Relaxed structures: Sn3Ge4Te7

In Sn3Ge4Te7, every Te atom was replaced by S or Se. Each began in the structure of Sn3Ge4Te7, and the atoms and the lattice relaxed within its symmetry.

Sn3Ge4Te7 (C2/m), unstable to distortion according to a learned potential, relaxed in PBE (GPAW):
{"group": "C2/m", "cell": {"a": 19.007, "b": 4.355, "c": 10.721, "beta": 112.12}, "sites": [["Ge", "4i", 0.0707, 0.5, 0.706], ["Ge", "4i", 0.142, 0, 0.4308], ["Sn", "2a", 0, 0, 0], ["Sn", "4i", 0.2126, 0.5, 0.1452], ["Te", "2c", 0, 0, 0.5], ["Te", "4i", 0.0691, 0.5, 0.2294], ["Te", "4i", 0.1393, 0, 0.9124], ["Te", "4i", 0.2131, 0.5, 0.6322]]}

Sn3Ge4Se7 (C2/m), unstable to distortion according to a learned potential, relaxed in r2SCAN (VASP):
{"group": "C2/m", "cell": {"a": 17.869, "b": 4.091, "c": 10.095, "beta": 112.21}, "sites": [["Ge", "4i", 0.0668, 0.5, 0.7064], ["Ge", "4i", 0.142, 0, 0.4332], ["Se", "2c", 0, 0, 0.5], ["Se", "4i", 0.0683, 0.5, 0.2295], ["Se", "4i", 0.1394, 0, 0.9129], ["Se", "4i", 0.2144, 0.5, 0.632], ["Sn", "2a", 0, 0, 0], ["Sn", "4i", 0.2163, 0.5, 0.149]]}
